Relaxed structures: NaAgTe

One point defect at a time was put into NaAgTe: Na vacancy; Te interstitial. The perfect cell has 24 atoms. Its lattice was held, and the atoms relaxed.

A neutral Na vacancy in NaAgTe (P4/nmm), 24-atom cell, relaxed in PBE:
{"group": "I4mm", "cell": {"a": 9.162, "c": 15.004}, "sites": [["Ag", "8d", 0, 0.2398, 0.7495], ["Ag", "8d", 0, 0.2423, 0.2473], ["Na", "2a", 0, 0, 0.587], ["Na", "4b", 0, 0.5, 0.0867], ["Na", "8c", 0.2477, 0.2477, 0.915], ["Te", "2a", 0, 0, 0.3743], ["Te", "2a", 0, 0, 0.8777], ["Te", "4b", 0, 0.5, 0.3673], ["Te", "8c", 0.2498, 0.2498, 0.1296]]}

A neutral Te interstitial in NaAgTe (P4/nmm), 24-atom cell, relaxed in PBE:
25
Lattice="0 9.1622 0 -9.1622 0 0 4.5811 4.5811 7.5018" pbc="T T T"
Te -8.342 7.735 0.352
Na -6.428 9.667 1.121
Na -2.061 8.944 1.235
Na -7.131 4.855 1.25
Na -2.23 4.7 1.418
Te 0.042 2.211 1.804
Te -4.707 6.982 1.806
Te -4.443 2.501 1.98
Te -0.204 6.713 2.776
Ag -6.905 2.331 3.616
Ag -4.589 9.2 3.614
Ag -4.839 4.801 3.695
Ag -2.145 11.244 3.688
Ag 0.003 4.11 3.867
Ag -2.806 6.945 3.867
Ag -6.722 7.063 3.925
Ag 0.121 9.362 3.928
Te -2.335 4.597 5.425
Na -4.673 11.434 5.414
Te 2.203 4.605 5.61
Te -2.329 9.137 5.618
Te 2.36 9.294 5.701
Na 0.02 6.949 6.136
Na -4.684 6.846 6.274
Na -0.094 11.407 6.277
